Computed properties of MgSnAs2 (Pna21)

This crystal was derived from MgGeN2 (Pna21) by replacing N by As, then replacing Ge by Sn.

Structure relaxed by HSE06 in our DFT code. Relaxed separately: r2SCAN (our DFT code), the machine-learned potential PET-MAD-S 1.6 and r2SCAN+D3(BJ) (our DFT code).

Computing times, on virtual CPUs of a shared AMD EPYC server
Method | k-points | One run
HSE06 (our DFT code) | 3×3×3 | 79 s on 4 CPUs
r2SCAN (our DFT code) | 3×3×4 | 1.8 min on 1 CPU
r2SCAN+D3(BJ) (our DFT code) | 3×3×4 | 71 s on 1 CPU
DD-r2SCANH (VASP) | 2×2×2 | not given
PET-MAD-S 1.6 | n/a | under 1 s on 1 CPU
One run is the wall time to compute the 16-atom cell from scratch, at fixed geometry with those k-points, plus any analysis of its bands, orbitals and charges, which differs between methods. One run of DD-r2SCANH (VASP) leaves out the run for its permittivity. Semilocal runs correct the energies, forces and stresses of HSE06 (our DFT code) for a coarse k-mesh, and a single run's time leaves them out.

The HSE06 k-mesh is coarse, which can put its gap about 0.05 eV off.

data_MgSnAs2
_symmetry_space_group_name_H-M 'Pna21'
_symmetry_Int_Tables_number 33
_cell_length_a 7.371
_cell_length_b 8.599
_cell_length_c 6.995
_cell_angle_alpha 90
_cell_angle_beta 90
_cell_angle_gamma 90
loop_
_atom_site_label
_atom_site_fract_x
_atom_site_fract_y
_atom_site_fract_z
As1 0.0758 0.6262 0.3827
As2 0.0875 0.1246 0.3837
Mg1 0.0896 0.123 0.0069
Sn1 0.0779 0.6262 0.008

Mg has 4 As at 2.62 to 2.64 Å; Sn has 4 As at 2.60 to 2.62 Å.

Property | HSE06 | r2SCAN | PET-MAD-S 1.6 | r2SCAN+D3(BJ)
Band gap (eV) | 1.33 | 1.07 | n/a | 1.15
Formation energy (eV/atom) | −0.395 | −0.415 | −0.397 | −0.400
Volume per atom (Å³) | 27.71 | 27.69 | 27.84 | 27.24
Bulk modulus (GPa) | n/a | n/a | 52 | n/a
Harmonic-mean electron mass (m_e) | n/a | 0.099 | n/a | 0.104
Harmonic-mean hole mass (m_e) | n/a | 0.25 | n/a | 0.26
Shear modulus (GPa) | n/a | n/a | 22 | n/a

In HSE06 the gap is direct. Local-orbital LDA in the program SIESTA disagrees on the band gap, giving 0.47 eV. PBEsol in our DFT code disagrees on the band gap, giving 0.57 eV.

At 0 K, HSE06 finds no imaginary vibration at the zone centre.